Relaxed structures: Ag5PS4Cl2

Shear strain was applied to Ag5PS4Cl2 between [001] and [100]. The strain is the decrease of the right angle between them, in hundredths of a radian. Only the atoms relaxed in the strained cells.

Ag5PS4Cl2 (Amm2), relaxed in r2SCAN:
{"group": "Amm2", "cell": {"a": 7.421, "b": 11.225, "c": 6.205}, "sites": [["Ag", "2b", 0.5, 0, 0.5899], ["Ag", "8f", 0.2196, 0.1944, 0.1338], ["Cl", "4e", 0.5, 0.1699, 0.8847], ["P", "2a", 0, 0, 0.5358], ["S", "4c", 0.2279, 0, 0.3436], ["S", "4d", 0, 0.1463, 0.7381]]}

Ag5PS4Cl2 (Amm2), +1.12% shear strain between [001] and [100], relaxed in PBEsol:
{"group": "Cm", "cell": {"a": 6.07, "b": 11.102, "c": 7.307, "beta": 90.64}, "sites": [["Ag", "2a", 0.0908, 0.5, 0.5025], ["Ag", "4b", 0.1318, 0.1923, 0.216], ["Ag", "4b", 0.1341, 0.1939, 0.7828], ["Cl", "4b", 0.3846, 0.3303, 0.4992], ["P", "2a", 0.035, 0.5, 0.0005], ["S", "2a", 0.3385, 0, 0.7663], ["S", "2a", 0.3406, 0, 0.2324], ["S", "4b", 0.244, 0.3515, 0.0012]]}

Ag5PS4Cl2 (Amm2), +2.25% shear strain between [001] and [100], relaxed in PBEsol:
{"group": "Cm", "cell": {"a": 6.071, "b": 11.102, "c": 7.307, "beta": 91.29}, "sites": [["Ag", "2a", 0.0908, 0.5, 0.5054], ["Ag", "4b", 0.13, 0.1912, 0.2151], ["Ag", "4b", 0.1363, 0.1951, 0.7815], ["Cl", "4b", 0.3844, 0.3303, 0.4985], ["P", "2a", 0.0349, 0.5, 0.0013], ["S", "2a", 0.3375, 0, 0.7658], ["S", "2a", 0.3415, 0, 0.232], ["S", "4b", 0.2438, 0.3514, 0.0026]]}

Ag5PS4Cl2 (Amm2), +3.38% shear strain between [001] and [100], relaxed in PBEsol:
{"group": "Cm", "cell": {"a": 6.071, "b": 11.102, "c": 7.308, "beta": 91.94}, "sites": [["Ag", "2a", 0.0908, 0.5, 0.5083], ["Ag", "4b", 0.1281, 0.1901, 0.2141], ["Ag", "4b", 0.1389, 0.1963, 0.7802], ["Cl", "4b", 0.3841, 0.3303, 0.498], ["P", "2a", 0.0348, 0.5, 0.002], ["S", "2a", 0.3365, 0, 0.7653], ["S", "2a", 0.3425, 0, 0.2317], ["S", "4b", 0.2436, 0.3514, 0.0041]]}

Ag5PS4Cl2 (Amm2), +3.38% shear strain between [001] and [100], relaxed in r2SCAN:
{"group": "Cm", "cell": {"a": 6.207, "b": 11.225, "c": 7.421, "beta": 91.94}, "sites": [["Ag", "2a", 0.09, 0.5, 0.5087], ["Ag", "4b", 0.128, 0.1909, 0.2168], ["Ag", "4b", 0.1406, 0.198, 0.7771], ["Cl", "4b", 0.3842, 0.3301, 0.4981], ["P", "2a", 0.0357, 0.5, 0.0019], ["S", "2a", 0.3403, 0, 0.7705], ["S", "2a", 0.3468, 0, 0.2265], ["S", "4b", 0.2377, 0.3535, 0.0043]]}
